Relaxed structures: Rb2CrF6

Biaxial strain was applied to Rb2CrF6 in the (001) plane. Positive strain is tensile. The atoms and the rest of the lattice relaxed, so that the only stress is the imposed one.

Rb2CrF6 (Fm-3m), spin-polarized, relaxed in PBEsol (VASP):
{"group": "Fm-3m", "cell": {"a": 8.469}, "sites": [["Cr", "4a", 0, 0, 0], ["F", "24e", 0, 0, 0.2161], ["Rb", "8c", 0.25, 0.25, 0.25]]}

Rb2CrF6 (Fm-3m), spin-polarized, relaxed in revTPSS (VASP):
{"group": "Fm-3m", "cell": {"a": 8.657}, "sites": [["Cr", "4a", 0, 0, 0], ["F", "24e", 0, 0, 0.2132], ["Rb", "8c", 0.25, 0.25, 0.25]]}

Rb2CrF6 (Fm-3m), spin-polarized, relaxed in PBE (SIESTA):
{"group": "Fm-3m", "cell": {"a": 8.635}, "sites": [["Cr", "4a", 0, 0, 0], ["F", "24e", 0, 0, 0.2139], ["Rb", "8c", 0.25, 0.25, 0.25]]}

Rb2CrF6 (Fm-3m), +1% biaxial strain in the (001) plane, spin-polarized, relaxed in PBEsol (VASP):
{"group": "I4/mmm", "cell": {"a": 6.048, "c": 8.375}, "sites": [["Cr", "2a", 0, 0, 0], ["F", "4e", 0, 0, 0.218], ["F", "8h", 0.2143, 0.2143, 0], ["Rb", "4d", 0, 0.5, 0.25]]}

Rb2CrF6 (Fm-3m), +1% biaxial strain in the (001) plane, spin-polarized, relaxed in PBE (SIESTA):
{"group": "I4/mmm", "cell": {"a": 6.168, "c": 8.546}, "sites": [["Cr", "2a", 0, 0, 0], ["F", "4e", 0, 0, 0.2158], ["F", "8h", 0.212, 0.212, 0], ["Rb", "4d", 0, 0.5, 0.25]]}

Rb2CrF6 (Fm-3m), +2% biaxial strain in the (001) plane, spin-polarized, relaxed in PBEsol (VASP):
{"group": "I4/mmm", "cell": {"a": 6.108, "c": 8.285}, "sites": [["Cr", "2a", 0, 0, 0], ["F", "4e", 0, 0, 0.2199], ["F", "8h", 0.2125, 0.2125, 0], ["Rb", "4d", 0, 0.5, 0.25]]}

Rb2CrF6 (Fm-3m), +2% biaxial strain in the (001) plane, spin-polarized, relaxed in PBE (SIESTA):
{"group": "I4/mmm", "cell": {"a": 6.229, "c": 8.442}, "sites": [["Cr", "2a", 0, 0, 0], ["F", "4e", 0, 0, 0.218], ["F", "8h", 0.2102, 0.2102, 0], ["Rb", "4d", 0, 0.5, 0.25]]}

Rb2CrF6 (Fm-3m), +3% biaxial strain in the (001) plane, spin-polarized, relaxed in PBEsol (VASP):
{"group": "I4/mmm", "cell": {"a": 6.168, "c": 8.197}, "sites": [["Cr", "2a", 0, 0, 0], ["F", "4e", 0, 0, 0.2218], ["F", "8h", 0.2107, 0.2107, 0], ["Rb", "4d", 0, 0.5, 0.25]]}

Rb2CrF6 (Fm-3m), +3% biaxial strain in the (001) plane, spin-polarized, relaxed in revTPSS (VASP):
{"group": "I4/mmm", "cell": {"a": 6.306, "c": 8.337}, "sites": [["Cr", "2a", 0, 0, 0], ["F", "4e", 0, 0, 0.2187], ["F", "8h", 0.2084, 0.2084, 0], ["Rb", "4d", 0, 0.5, 0.25]]}

Rb2CrF6 (Fm-3m), +3% biaxial strain in the (001) plane, spin-polarized, relaxed in PBE (SIESTA):
{"group": "I4/mmm", "cell": {"a": 6.29, "c": 8.371}, "sites": [["Cr", "2a", 0, 0, 0], ["F", "4e", 0, 0, 0.2196], ["F", "8h", 0.2084, 0.2084, 0], ["Rb", "4d", 0, 0.5, 0.25]]}

Rb2CrF6 (Fm-3m), +3% biaxial strain in the (001) plane, other dimensions held, spin-polarized, relaxed in PBEsol (VASP):
{"group": "I4/mmm", "cell": {"a": 6.168, "c": 8.469}, "sites": [["Cr", "2a", 0, 0, 0], ["F", "4e", 0, 0, 0.2156], ["F", "8h", 0.2104, 0.2104, 0], ["Rb", "4d", 0, 0.5, 0.25]]}

Rb2CrF6 (Fm-3m), +3% biaxial strain in the (001) plane, other dimensions held, spin-polarized, relaxed in PBE (SIESTA):
{"group": "I4/mmm", "cell": {"a": 6.29, "c": 8.636}, "sites": [["Cr", "2a", 0, 0, 0], ["F", "4e", 0, 0, 0.2136], ["F", "8h", 0.2082, 0.2082, 0], ["Rb", "4d", 0, 0.5, 0.25]]}
